Relaxed structures: Mg3Zn2O5

One point defect at a time was put into Mg3Zn2O5: O vacancy (next to 5 Mg and 1 Zn); Zn vacancy; Mg-on-Zn antisite. The perfect cell has 30 atoms. Its lattice was held, and the atoms relaxed.

A neutral O vacancy (next to 5 Mg and 1 Zn) in Mg3Zn2O5 (C2/m), 30-atom cell, relaxed in PBEsol (VASP):
29
Lattice="-4.9708 4.4967 -0.0014 4.9708 4.4967 0.0014 3.6133 0 -6.376" pbc="T T T"
Mg 3.631 7.495 -6.349
O 7.238 4.5 -5.745
O 2.267 5.992 -5.747
Mg 5.902 2.998 -5.075
Mg 0.906 4.541 -5.041
Mg 5.877 5.951 -5.039
O -0.412 2.998 -4.467
O 4.552 4.5 -4.483
O -0.419 5.992 -4.485
Zn 2.985 2.998 -4.259
Zn -1.794 4.514 -3.822
Zn 3.177 5.979 -3.821
O 1.816 7.495 -3.201
O 1.783 1.458 -3.144
O 1.783 4.537 -3.144
Zn 0.456 2.998 -2.53
Zn 5.357 4.459 -2.544
Zn 0.387 6.033 -2.545
O 4.075 2.998 -1.832
O -0.931 4.477 -1.836
O 4.04 6.016 -1.835
Mg -2.315 2.998 -1.346
Mg 2.711 4.482 -1.301
Mg -2.26 6.011 -1.303
O 1.368 2.998 -0.596
O -3.565 4.476 -0.579
O 1.406 6.017 -0.578
Mg 0.059 1.441 -0.021
Mg 0.059 4.555 -0.021

A neutral Zn vacancy in Mg3Zn2O5 (C2/m), 30-atom cell, spin-polarized, relaxed in PBEsol (VASP):
29
Lattice="-4.9708 4.4967 -0.0014 4.9708 4.4967 0.0014 3.6133 0 -6.376" pbc="T T T"
O 2.246 2.998 -5.755
O 7.244 4.507 -5.736
O 2.274 5.986 -5.738
Mg 5.913 2.998 -5.06
Mg 0.93 4.486 -5.066
Mg 5.901 6.007 -5.065
O -0.505 2.998 -4.569
O 4.556 4.5 -4.471
O -0.415 5.993 -4.473
Zn 3.145 2.998 -3.816
Zn -1.719 4.456 -3.809
Zn 3.252 6.037 -3.808
O 1.906 1.39 -3.256
O 1.906 4.606 -3.256
O 1.785 7.495 -3.162
Zn 5.384 4.578 -2.526
Zn 0.413 5.915 -2.527
O 4.027 2.998 -1.904
O -1.007 4.591 -1.86
O 3.964 5.901 -1.858
Mg -2.239 2.998 -1.316
Mg 2.618 4.456 -1.305
Mg -2.353 6.037 -1.306
O -3.626 4.5 -0.63
O 1.345 5.992 -0.629
O 1.403 2.998 -0.509
Mg 0.008 1.532 -0.044
Mg 0.008 4.464 -0.044
Mg -0.016 7.495 -0.039

A neutral Mg-on-Zn antisite in Mg3Zn2O5 (C2/m), 30-atom cell, relaxed in PBEsol (VASP):
30
Lattice="-4.9708 4.4967 -0.0014 4.9708 4.4967 0.0014 3.6133 0 -6.376" pbc="T T T"
Mg 3.62 7.495 -6.36
O 2.254 2.998 -5.761
O 7.226 4.497 -5.76
O 2.255 5.995 -5.761
Mg 5.895 2.998 -5.097
Mg 0.931 4.499 -5.088
Mg 5.902 5.994 -5.087
O -0.411 2.998 -4.473
O 4.546 4.495 -4.496
O -0.425 5.998 -4.498
Zn 3.182 2.998 -3.837
Zn -1.797 4.504 -3.834
Zn 3.174 5.989 -3.832
O 1.792 1.513 -3.18
O 1.792 4.483 -3.18
O 1.802 7.495 -3.191
Mg 0.43 2.998 -2.549
Zn 5.4 4.496 -2.536
Zn 0.43 5.996 -2.538
O 4.041 2.998 -1.878
O -0.923 4.479 -1.888
O 4.048 6.013 -1.887
Mg -2.293 2.998 -1.29
Mg 2.693 4.504 -1.292
Mg -2.277 5.989 -1.293
O 1.349 2.998 -0.643
O -3.609 4.495 -0.612
O 1.362 5.997 -0.611
Mg 0.002 1.499 0.001
Mg 0.002 4.496 0.001
